PrFeCo3B (P6/mmm)

The starting structure is that of YFeCo3B (P6/mmm), with Y replaced by Pr.

VASP relaxed the atoms and the lattice in PBE, with PBE PAW potentials (B, Fe_pv, Co, Pr_3), a 520 eV cutoff, Gaussian smearing of 0.1 eV and 6×6×4 k-points along the computed cell's own vectors. The spins are collinear and spin–orbit coupling is left out, so no moment has an orbital part. An atom's moment is the part within a sphere round it, so the atoms' moments needn't add up to the cell's. In a test, such moments on V to Ni lay typically 0.2 to 0.4 μB from measured ordered moments. In a test, a search of spin orders like the one below ended with antiparallel spins for three in four known antiferromagnets, and with parallel ones for seven in eight ferromagnets.

Computing times, on virtual CPUs of a shared Intel Xeon server
Method | k-points | Work | Runs | Total CPU time
PBE (VASP) | 6×6×4 | 1 cell of 12 atoms, relaxed | 6 | 11 h
A total includes any relaxation, mostly from another method's geometry, and further runs for band edges, spin states, other properties or references, whose cells and meshes can differ.

The 4f electrons of Pr are frozen in the core, as in Pr³⁺, so no computed moment includes theirs. By Hund's rules the free ion has 3.2 μB, from spin and orbit together, and a crystal's field can lower that. The PBE formation energy is against the pure elements, each relaxed by the same method, and has no fitted corrections. In a test on known compounds, such values lay typically 0.05 eV per atom from measured enthalpies, and over 0.18 in one case of ten. It doesn't show whether the crystal is stable against other compounds.

The crystal is hexagonal (P6/mmm). Its 12-atom cell in JSON:
{"lattice_angstrom": [[5.1546, 0.0, 0.0], [-2.5773, 4.464, 0.0], [0.0, 0.0, 6.8067]], "species": ["B", "B", "Fe", "Fe", "Co", "Co", "Co", "Co", "Co", "Co", "Pr", "Pr"], "fractional": [[0.6667, 0.3333, 0.5], [0.3333, 0.6667, 0.5], [0.6667, 0.3333, 0.0], [0.3333, 0.6667, 0.0], [0.5, 0.5, 0.7101], [0.5, 0.0, 0.7101], [0.0, 0.5, 0.7101], [0.5, 0.5, 0.2899], [0.5, 0.0, 0.2899], [0.0, 0.5, 0.2899], [0.0, 0.0, 0.0], [0.0, 0.0, 0.5]]}

Spin moments in μB, without the 4f electrons of Pr, in the same order of atoms:
PBE: −0.04 −0.04 2.68 2.68 0.72 0.72 0.72 0.72 0.72 0.72 −0.13 −0.14

Net spin moment of the 12-atom cell, without the 4f electrons of Pr: PBE gives 8.90 μB
Formation energy: PBE gives −0.219 eV/atom
Volume: PBE gives 13.05 Å³ per atom

In PBE the state given has parallel spins, and no gap or one of under 0.1 eV. Its spins started with sizes of 3 μB on Fe and 2.5 μB on Co. The crystal was first relaxed from a start with parallel spins, and two other patterns of signs were then tried at that geometry. The first state is the one given. The nearest other had antiparallel spins that cancel, and lay 19 meV per atom of Co or Fe above it. An order that wasn't tried may lie lower. The relaxation kept the symmetry of the atoms and their starting spins. Any distortions of under 0.02 Å were then averaged out.